Relaxed structures: Sn2Ge7C3

One point defect at a time was put into Sn2Ge7C3: Ge vacancy (site 1 of 7); Ge vacancy (site 2 of 7). The perfect cell has 48 atoms. Its lattice was held, and the atoms relaxed.

A neutral Ge vacancy (site 1 of 7) in Sn2Ge7C3 (Cm), 48-atom cell, relaxed in r2SCAN:
47
Lattice="8.1638 5.5987 0.0691 6.5065 -1.8662 7.342 1.6573 -7.465 -7.2729" pbc="T T T"
Ge 6.715 -3.742 -6.251
Ge 8.058 -1.863 -5.675
C 3.481 -5.543 -4.822
Sn 4.707 -7.439 -4.57
Sn 4.78 -3.713 -4.489
Ge 8.709 -5.606 -3.351
Ge 8.772 -1.879 -3.353
Ge 8.741 1.866 -3.415
Ge 10.301 -3.762 -3.349
Ge 10.29 0.018 -3.299
Ge 6.149 -7.405 -2.216
C 7.115 -5.613 -2.244
Ge 6.183 -3.813 -2.181
Ge 6.153 0.002 -2.187
C 7.303 -1.939 -1.968
C 7.28 1.875 -2.009
Sn 11.585 -3.738 -1.055
Sn 3.485 -1.881 -1.141
Sn 11.62 -0.015 -1.071
C 4.682 -3.76 -0.886
C 4.645 0.021 -0.902
C 12.828 -1.869 -0.833
Ge 8.155 1.869 -0.167
Ge 8.132 -9.143 -0.117
Ge 8.124 -2.048 -0.101
Ge 9.533 -0.082 0.526
Ge 9.541 3.811 0.505
Ge 9.382 -7.026 0.628
Ge 9.447 -4.1 0.604
Ge 5.175 -3.845 1.016
Ge 5.05 0.02 1.022
Ge 13.314 -1.798 1.072
Ge 6.766 -5.635 1.419
Ge 6.379 -1.878 1.601
Ge 6.45 1.869 1.556
C 10.015 -3.742 2.498
C 10.005 -0.01 2.481
C 10.003 3.721 2.455
Sn 11.275 -1.871 2.757
Sn 11.29 1.845 2.763
Ge 7.113 -1.871 3.917
Ge 8.631 0.01 3.929
Ge 8.66 -3.749 3.958
Ge 12.666 1.891 5.16
C 5.636 -1.806 5.29
Sn 9.897 0.042 6.221
C 11.163 1.877 6.436

A neutral Ge vacancy (site 1 of 7) in Sn2Ge7C3 (Cm), 48-atom cell, relaxed in PBEsol (doubtful: it relaxed to a cell whose proportions differ from the given one's by over 8%):
47
Lattice="8.1553 5.5754 0.0764 6.5065 -1.8587 7.3348 1.6486 -7.4333 -7.2577" pbc="T T T"
Ge 6.694 -3.723 -6.23
Ge 8.048 -1.841 -5.651
C 3.469 -5.52 -4.815
Sn 4.688 -7.404 -4.55
Sn 4.761 -3.697 -4.466
Ge 8.692 -5.582 -3.313
Ge 10.304 -3.745 -3.321
Ge 8.748 -1.871 -3.328
Ge 10.273 0.034 -3.289
Ge 6.144 -7.38 -2.201
C 7.107 -5.59 -2.203
Ge 6.18 -3.791 -2.163
Ge 6.151 -0.006 -2.186
C 7.279 -1.931 -1.957
C 7.254 1.865 -2.012
Sn 3.49 -1.876 -1.127
Sn 11.613 -0.014 -1.064
Sn 11.576 -3.717 -1.019
C 4.678 -3.745 -0.877
C 4.651 0.016 -0.899
C 12.818 -1.86 -0.818
Ge 8.146 1.861 -0.185
Ge 8.126 -9.088 -0.119
Ge 8.112 -2.052 -0.101
Ge 9.522 -0.088 0.529
Ge 9.529 3.803 0.511
Ge 9.388 -6.978 0.622
Ge 9.417 -4.119 0.61
Ge 5.16 -3.857 1.028
Ge 5.041 0.024 1.028
Ge 13.301 -1.75 1.089
Ge 6.851 -5.598 1.356
Ge 6.373 -1.879 1.614
Ge 6.466 1.866 1.572
C 9.995 -3.73 2.501
C 9.989 -0.01 2.481
C 9.989 3.707 2.459
Sn 11.253 -1.87 2.758
Sn 11.268 1.838 2.772
Ge 7.097 -1.867 3.928
Ge 8.64 0.007 3.937
Ge 15.191 0.004 3.9
Ge 8.655 -3.749 3.967
Ge 12.659 1.886 5.159
C 5.621 -1.798 5.286
Sn 9.911 0.031 6.228
C 11.162 1.87 6.435

A neutral Ge vacancy (site 2 of 7) in Sn2Ge7C3 (Cm), 48-atom cell, relaxed in r2SCAN:
47
Lattice="8.1638 5.5987 0.0691 6.5065 -1.8662 7.342 1.6573 -7.465 -7.2729" pbc="T T T"
Ge 6.762 -3.815 -6.239
Ge 8.041 -1.887 -5.675
C 3.496 -5.619 -4.887
Sn 4.753 -7.48 -4.55
Sn 4.763 -3.756 -4.55
Ge 10.244 -4.166 -3.473
Ge 8.786 -2.069 -3.362
Ge 10.298 -0.088 -3.366
Ge 8.782 1.865 -3.338
Ge 6.151 -7.397 -2.162
Ge 6.162 -3.822 -2.17
Ge 6.187 0 -2.203
C 7.309 -1.928 -1.985
C 7.303 1.869 -1.984
C 7.021 -5.612 -1.762
Sn 3.474 -1.824 -1.168
Sn 11.602 -3.803 -1.145
Sn 11.625 -0.004 -1.116
C 4.634 -3.708 -0.909
C 4.69 0.043 -0.908
C 12.776 -1.903 -0.836
Ge 8.096 -5.618 -0.157
Ge 8.137 -1.864 -0.125
Ge 8.065 1.874 -0.097
Ge 9.555 -7.465 0.503
Ge 9.537 -3.754 0.52
Ge 9.557 0.032 0.493
Ge 9.554 3.721 0.5
Ge 5.11 -3.731 0.989
Ge 5.103 0.11 1.029
Ge 13.19 -1.88 1.079
Ge 6.414 -5.621 1.616
Ge 6.401 -1.82 1.582
Ge 6.588 1.879 1.866
C 10.018 0.057 2.446
C 10.026 3.689 2.448
C 10.009 -3.729 2.471
Sn 11.225 -1.839 2.795
Sn 11.335 1.873 2.752
Ge 8.576 0.436 3.797
Ge 8.641 -3.642 3.921
Ge 7.125 -1.662 3.907
Ge 12.703 1.881 5.144
C 5.648 -1.811 5.29
Sn 9.959 0.028 6.09
C 11.213 1.836 6.444
Ge 6.46 -1.86 7.155

A neutral Ge vacancy (site 2 of 7) in Sn2Ge7C3 (Cm), 48-atom cell, relaxed in PBEsol (doubtful: it relaxed to a cell whose proportions differ from the given one's by over 8%):
47
Lattice="8.1553 5.5754 0.0764 6.5065 -1.8587 7.3348 1.6486 -7.4333 -7.2577" pbc="T T T"
Ge 6.746 -3.828 -6.228
Ge 8.024 -1.887 -5.644
C 3.483 -5.596 -4.876
Sn 4.735 -7.454 -4.538
Sn 4.745 -3.738 -4.539
Ge 10.223 -4.165 -3.444
Ge 8.779 -2.071 -3.331
Ge 10.283 -0.09 -3.349
Ge 8.767 1.858 -3.302
Ge 6.151 -7.372 -2.164
Ge 6.166 -3.799 -2.173
Ge 6.187 -0.004 -2.203
C 7.289 -1.916 -1.98
C 7.28 1.86 -1.971
C 7.029 -5.588 -1.785
Sn 3.481 -1.815 -1.161
Sn 11.606 -3.786 -1.14
Sn 11.629 -0.003 -1.111
C 4.64 -3.693 -0.911
C 4.69 0.042 -0.909
C 12.773 -1.896 -0.828
Ge 8.088 -5.597 -0.171
Ge 8.116 -1.852 -0.126
Ge 8.007 1.865 -0.075
Ge 9.567 -7.437 0.508
Ge 9.543 -3.737 0.528
Ge 9.554 0.046 0.5
Ge 9.546 3.696 0.513
Ge 5.107 -3.718 0.987
Ge 5.092 0.138 1.024
Ge 13.168 -1.87 1.089
Ge 6.431 -5.602 1.628
Ge 6.394 -1.799 1.596
Ge 6.6 1.866 1.963
C 9.997 -3.714 2.476
C 9.997 0.06 2.451
C 10.01 3.674 2.457
Sn 11.201 -1.824 2.804
Sn 11.319 1.864 2.759
Ge 8.544 0.464 3.792
Ge 8.635 -3.621 3.928
Ge 7.123 -1.644 3.922
Ge 12.701 1.872 5.138
C 5.635 -1.806 5.281
Sn 9.964 0.022 6.059
C 11.214 1.823 6.437
Ge 6.444 -1.853 7.14
